Relaxed structures: W2Mo3Se10

Sheets with different numbers of layers were taken from layered W2Mo3Se10, stacked as in the bulk. Each sheet stands free in vacuum, and its atoms and in-plane lattice relaxed.

W2Mo3Se10 (Cm), relaxed in rVV10:
{"group": "Cm", "cell": {"a": 25.036, "b": 3.359, "c": 7.613, "beta": 90.92}, "sites": [["Mo", "2a", 0.0665, 0, 0.1327], ["Mo", "2a", 0.2667, 0, 0.5329], ["Mo", "2a", 0.3664, 0.5, 0.7325], ["Se", "2a", 0.0678, 0.5, 0.8773], ["Se", "2a", 0.0991, 0, 0.4554], ["Se", "2a", 0.1677, 0, 0.0775], ["Se", "2a", 0.199, 0.5, 0.6555], ["Se", "2a", 0.2678, 0.5, 0.2773], ["Se", "2a", 0.2989, 0, 0.855], ["Se", "2a", 0.3676, 0, 0.4774], ["Se", "2a", 0.3991, 0.5, 0.0554], ["Se", "2a", 0.4677, 0.5, 0.6778], ["Se", "2a", 0.499, 0, 0.2559], ["W", "2a", 0.167, 0.5, 0.3334], ["W", "2a", 0.467, 0, 0.9337]]}

A sheet of W2Mo3Se10 (Cm), 1 layer, relaxed in r2SCAN+D3(BJ):
15
Lattice="3.3035 0 0 -1.6517 14.3073 0 0 0 16.3816" pbc="T T F"
Se 0 1.906 6.535
Se 1.652 4.773 6.534
Se 0 7.631 6.531
Se 1.652 10.49 6.534
Se 0 13.353 6.53
W 1.652 0.945 8.192
Mo 0 3.822 8.192
Mo 1.652 6.678 8.192
W 0 9.532 8.192
Mo 1.652 12.404 8.192
Se 0 1.906 9.849
Se 1.652 4.773 9.849
Se 1.652 10.49 9.85
Se 0 7.631 9.852
Se 0 13.353 9.853

A sheet of W2Mo3Se10 (Cm), 1 layer, relaxed in rVV10:
15
Lattice="3.3513 0 0 -1.6756 14.5145 0 0 0 16.3816" pbc="T T F"
Se 0 1.934 6.503
Se 1.676 4.842 6.503
Se 0 7.74 6.5
Se 1.676 10.643 6.502
Se 0 13.546 6.499
W 1.676 0.959 8.192
Mo 0 3.878 8.192
Mo 1.676 6.774 8.192
W 0 9.67 8.192
Mo 1.676 12.584 8.192
Se 0 1.934 9.881
Se 1.676 4.842 9.88
Se 0 7.74 9.883
Se 1.676 10.643 9.882
Se 0 13.546 9.885

A sheet of W2Mo3Se10 (Cm), 2 layers, relaxed in r2SCAN+D3(BJ):
30
Lattice="3.303 0 0 -1.6515 14.3055 0 0 0 22.9321" pbc="T T F"
Se 0 1.905 6.543
Se 1.652 4.772 6.544
Se 0 7.629 6.541
Se 1.652 10.488 6.542
Se 0 13.351 6.538
W 1.652 0.944 8.2
Mo 0 3.821 8.201
Mo 1.652 6.677 8.201
W 0 9.53 8.201
Mo 1.652 12.402 8.199
Se 0 1.905 9.856
Se 1.652 4.772 9.857
Se 0 7.629 9.86
Se 1.652 10.489 9.857
Se 0 13.351 9.86
Se 0 0 13.077
Se 1.652 2.862 13.073
Se 0 5.721 13.077
Se 1.652 8.588 13.076
Se 0 11.446 13.075
Mo 0 1.913 14.734
W 1.652 4.761 14.734
Mo 0 7.638 14.733
Mo 1.652 10.493 14.734
W 0 13.347 14.734
Se 0 -0.001 16.392
Se 1.652 2.862 16.395
Se 0 5.722 16.39
Se 1.652 8.588 16.39
Se 0 11.445 16.393

A sheet of W2Mo3Se10 (Cm), 2 layers, relaxed in rVV10:
30
Lattice="3.3552 0 0 -1.6776 14.5309 0 0 0 22.9321" pbc="T T F"
Se 0 1.936 6.494
Se 1.678 4.847 6.495
Se 0 7.748 6.492
Se 1.678 10.653 6.493
Se 0 13.561 6.489
W 1.678 0.959 8.181
Mo 0 3.882 8.182
Mo 1.678 6.781 8.182
W 0 9.68 8.182
Mo 1.678 12.598 8.18
Se 0 1.935 9.869
Se 1.678 4.846 9.869
Se 0 7.749 9.873
Se 1.678 10.655 9.87
Se 0 13.56 9.872
Se 0 0.001 13.063
Se 1.678 2.906 13.06
Se 0 5.812 13.064
Se 1.678 8.723 13.064
Se 0 11.626 13.062
Mo 0 1.944 14.754
W 1.678 4.836 14.753
Mo 0 7.759 14.753
Mo 1.678 10.658 14.753
W 0 13.557 14.753
Se 0 0 16.441
Se 1.678 2.907 16.444
Se 0 5.813 16.44
Se 1.678 8.724 16.439
Se 0 11.625 16.442
